Relaxed structures: CdHg2Te3

Biaxial strain was applied to CdHg2Te3 in the (010) plane. Positive strain is tensile. Indices refer to the conventional cell of the ordered crystal (Imm2). On the cubic axes of the simpler crystal in which Cd and Hg aren't told apart, (010) is of the type {110}. The atoms and the rest of the lattice relaxed, so that the only stress is the imposed one.

CdHg2Te3 (Imm2), -1% biaxial strain in the (010) plane, relaxed in PBEsol (VASP):
{"group": "Imm2", "cell": {"a": 4.565, "b": 13.943, "c": 6.433}, "sites": [["Cd", "2b", 0, 0.5, 0.0016], ["Hg", "4d", 0, 0.1666, 0.002], ["Te", "2a", 0, 0, 0.2493], ["Te", "4d", 0, 0.3335, 0.2475]]}

CdHg2Te3 (Imm2), -2% biaxial strain in the (010) plane, relaxed in PBEsol (VASP):
{"group": "Imm2", "cell": {"a": 4.519, "b": 14.079, "c": 6.368}, "sites": [["Cd", "2b", 0, 0.5, 0.996], ["Hg", "4d", 0, 0.1665, 0.9957], ["Te", "2a", 0, 0, 0.7528], ["Te", "4d", 0, 0.3334, 0.7549]]}

CdHg2Te3 (Imm2), -3% biaxial strain in the (010) plane, relaxed in PBEsol (VASP):
{"group": "Imm2", "cell": {"a": 4.473, "b": 14.222, "c": 6.303}, "sites": [["Cd", "2b", 0, 0.5, 0.9933], ["Hg", "4d", 0, 0.1663, 0.9933], ["Te", "2a", 0, 0, 0.7548], ["Te", "4d", 0, 0.3332, 0.7576]]}

CdHg2Te3 (Imm2), -3% biaxial strain in the (010) plane, other dimensions held, relaxed in PBEsol (VASP):
{"group": "Imm2", "cell": {"a": 4.473, "b": 13.81, "c": 6.303}, "sites": [["Cd", "2b", 0, 0.5, 0.9971], ["Hg", "4d", 0, 0.1667, 0.9962], ["Te", "2a", 0, 0, 0.752], ["Te", "4d", 0, 0.3337, 0.7542]]}
